Relaxed structures: InAl3O6

In InAl3O6, every Al atom was replaced by Sc or Ga. Each began in the structure of InAl3O6, and the atoms and the lattice relaxed within its symmetry.

InAl3O6 (Cm), relaxed in PBE (SIESTA):
{"group": "Cm", "cell": {"a": 11.112, "b": 3.009, "c": 6.445, "beta": 105.79}, "sites": [["Al", "2a", 0.1209, 0, 0.8198], ["Al", "2a", 0.1573, 0.5, 0.3532], ["Al", "2a", 0.3453, 0, 0.6739], ["In", "2a", 0.3709, 0.5, 0.1747], ["O", "2a", 0.0209, 0.5, 0.7786], ["O", "2a", 0.158, 0, 0.5404], ["O", "2a", 0.1975, 0, 0.1327], ["O", "2a", 0.2946, 0.5, 0.839], ["O", "2a", 0.3354, 0.5, 0.4826], ["O", "2a", 0.4992, 0, 0.2051]]}

InSc3O6 (Cm), relaxed in PBEsol (VASP):
{"group": "Cm", "cell": {"a": 11.902, "b": 3.176, "c": 6.779, "beta": 106.74}, "sites": [["In", "2a", 0.1384, 0, 0.8235], ["O", "2a", 0.0235, 0.5, 0.7958], ["O", "2a", 0.1582, 0, 0.5196], ["O", "2a", 0.2121, 0, 0.1514], ["O", "2a", 0.2944, 0.5, 0.8556], ["O", "2a", 0.3399, 0.5, 0.4719], ["O", "2a", 0.4703, 0, 0.2084], ["Sc", "2a", 0.1471, 0.5, 0.3241], ["Sc", "2a", 0.3511, 0, 0.6693], ["Sc", "2a", 0.365, 0.5, 0.1804]]}

InGa3O6 (Cm), relaxed in PBEsol (VASP):
{"group": "Cm", "cell": {"a": 11.464, "b": 3.175, "c": 6.749, "beta": 108.49}, "sites": [["Ga", "2a", 0.1507, 0.5, 0.3171], ["Ga", "2a", 0.3567, 0, 0.598], ["Ga", "2a", 0.3913, 0.5, 0.1791], ["In", "2a", 0.1437, 0, 0.838], ["O", "2a", 0.0113, 0.5, 0.7708], ["O", "2a", 0.1588, 0, 0.1584], ["O", "2a", 0.1849, 0, 0.5452], ["O", "2a", 0.2855, 0.5, 0.9142], ["O", "2a", 0.34, 0.5, 0.4291], ["O", "2a", 0.4769, 0, 0.2501]]}

InGa3O6 (Cm), relaxed in PBE (SIESTA):
{"group": "Cm", "cell": {"a": 11.652, "b": 3.254, "c": 6.89, "beta": 108.75}, "sites": [["Ga", "2a", 0.1508, 0.5, 0.3173], ["Ga", "2a", 0.3589, 0, 0.5904], ["Ga", "2a", 0.3942, 0.5, 0.177], ["In", "2a", 0.1446, 0, 0.839], ["O", "2a", 0.0119, 0.5, 0.7712], ["O", "2a", 0.152, 0, 0.1572], ["O", "2a", 0.1878, 0, 0.5468], ["O", "2a", 0.2843, 0.5, 0.9173], ["O", "2a", 0.3388, 0.5, 0.424], ["O", "2a", 0.4766, 0, 0.2596]]}

InGa3O6 (Cm), held on the lattice of InAl3O6, relaxed in PBEsol (VASP):
{"group": "Cm", "cell": {"a": 11.046, "b": 2.97, "c": 6.338, "beta": 105.57}, "sites": [["Ga", "2a", 0.1239, 0, 0.8272], ["Ga", "2a", 0.1544, 0.5, 0.3472], ["Ga", "2a", 0.3472, 0, 0.68], ["In", "2a", 0.3707, 0.5, 0.1761], ["O", "2a", 0.0215, 0.5, 0.7837], ["O", "2a", 0.1527, 0, 0.5386], ["O", "2a", 0.2036, 0, 0.1381], ["O", "2a", 0.2918, 0.5, 0.844], ["O", "2a", 0.3399, 0.5, 0.4807], ["O", "2a", 0.4942, 0, 0.1845]]}

InGa3O6 (Cm), held on the lattice of InAl3O6, relaxed in PBE (SIESTA):
{"group": "Cm", "cell": {"a": 11.11, "b": 3.009, "c": 6.445, "beta": 105.79}, "sites": [["Ga", "2a", 0.125, 0, 0.8308], ["Ga", "2a", 0.1536, 0.5, 0.349], ["Ga", "2a", 0.3468, 0, 0.6815], ["In", "2a", 0.3717, 0.5, 0.1787], ["O", "2a", 0.0221, 0.5, 0.7818], ["O", "2a", 0.1504, 0, 0.5369], ["O", "2a", 0.2059, 0, 0.1415], ["O", "2a", 0.2889, 0.5, 0.8448], ["O", "2a", 0.3409, 0.5, 0.4835], ["O", "2a", 0.4948, 0, 0.1715]]}
